Relaxed structures: Ta6Co7

Shear strain was applied to Ta6Co7 between [11-20] and [1-100]. The strain is the decrease of the right angle between them, in hundredths of a radian. Only the atoms relaxed in the strained cells.

Ta6Co7 (R-3m), +2.25% shear strain between [11-20] and [1-100], relaxed in PBEsol (VASP):
{"group": "P-1", "cell": {"a": 4.753, "b": 4.8, "c": 9.037, "alpha": 74.8, "beta": 74.86, "gamma": 60.97}, "sites": [["Co", "1a", 0, 0, 0], ["Co", "2i", 0.089, 0.0878, 0.2294], ["Co", "2i", 0.0895, 0.5936, 0.2263], ["Co", "2i", 0.4063, 0.9119, 0.7722], ["Ta", "2i", 0.1643, 0.1649, 0.5071], ["Ta", "2i", 0.3429, 0.3404, 0.9713], ["Ta", "2i", 0.4488, 0.4504, 0.6536]]}

Ta6Co7 (R-3m), +4.5% shear strain between [11-20] and [1-100], relaxed in PBEsol (VASP):
{"group": "P-1", "cell": {"a": 4.707, "b": 4.801, "c": 9.029, "alpha": 74.99, "beta": 75.1, "gamma": 61.95}, "sites": [["Co", "1a", 0, 0, 0], ["Co", "2i", 0.0888, 0.0861, 0.2311], ["Co", "2i", 0.0897, 0.5934, 0.225], ["Co", "2i", 0.4062, 0.913, 0.7723], ["Ta", "2i", 0.1643, 0.1655, 0.5071], ["Ta", "2i", 0.3426, 0.3378, 0.9718], ["Ta", "2i", 0.4487, 0.452, 0.6538]]}

Ta6Co7 (R-3m), +6.75% shear strain between [11-20] and [1-100], relaxed in PBEsol (VASP):
{"group": "P-1", "cell": {"a": 4.66, "b": 4.803, "c": 9.021, "alpha": 75.18, "beta": 75.35, "gamma": 62.93}, "sites": [["Co", "1a", 0, 0, 0], ["Co", "2i", 0.0887, 0.0843, 0.2331], ["Co", "2i", 0.0897, 0.5933, 0.2238], ["Co", "2i", 0.4061, 0.914, 0.7725], ["Ta", "2i", 0.1644, 0.1661, 0.5072], ["Ta", "2i", 0.3422, 0.3354, 0.9727], ["Ta", "2i", 0.4486, 0.4536, 0.6539]]}
